Computed properties of Ca2BiI (Imma)

This crystal was modelled from Ca2BiI (R-3m) by rearranging the I and Bi atoms into a pattern of space group C2/m.

r2SCAN: meta-GGA DFT (VASP), gave the structure
HSE06: hybrid DFT (VASP), at the r2SCAN geometry
PBEsol: plane-wave DFT (VASP), relaxed for itself

Computing times, on virtual CPUs of a shared AMD EPYC server
Method | k-points | One run
r2SCAN (VASP) | 4×4×4 | not given
r2SCAN (GPAW) | 4×4×4 | 64 min on 8 CPUs
PBEsol (VASP) | 4×4×4 | not given
TASK (VASP) | 4×4×4 | not given
HSE12s (VASP) | 2×2×2 | not given
HSE06 (VASP) | 4×4×4 | not given
One run is the wall time to compute the 16-atom cell from scratch, at fixed geometry with those k-points, plus any analysis of its bands, orbitals and charges, which differs between methods. HSE06 (VASP) takes its exact exchange from every second k-point along each axis.

Spin-orbit coupling is left out of the properties listed below, though the crystal holds Bi and I. The formation energy's elemental references include the I2 molecule.

data_Ca2BiI
_symmetry_space_group_name_H-M 'Imma'
_symmetry_Int_Tables_number 74
_cell_length_a 9.249
_cell_length_b 13.23
_cell_length_c 9.2
_cell_angle_alpha 90
_cell_angle_beta 90
_cell_angle_gamma 90
loop_
_atom_site_label
_atom_site_fract_x
_atom_site_fract_y
_atom_site_fract_z
Ca1 0 0.25 0.5302
Ca2 0 0.75 0.0189
Ca3 0.25 0.0143 0.75
I1 0.25 0.25 0.25
I2 0 0 0.5
Bi1 0 0 0
Bi2 0.25 0.25 0.75

Property | Method and value
Band gap (eV) | r2SCAN gives 0.65, HSE06 gives 1.00, PBEsol gives 0.20
Formation energy (eV/atom) | r2SCAN gives −1.383, PBEsol gives −1.214
Volume per atom (Å³) | r2SCAN gives 35.18, PBEsol gives 33.68
Harmonic-mean electron mass (m_e) | r2SCAN gives 0.361
Harmonic-mean hole mass (m_e) | r2SCAN gives 0.27

In r2SCAN the gap is direct in this ordered cell; the valence edge is mainly Bi p; the conduction edge is mainly Ca d. TASK in the program VASP disagrees on the band gap, giving 1.35 eV.

At 0 K, the machine-learned potential MACE-MPA-0 finds no imaginary vibration at the zone centre. In r2SCAN another ordering, of space group R-3m, lies 35 meV/atom lower.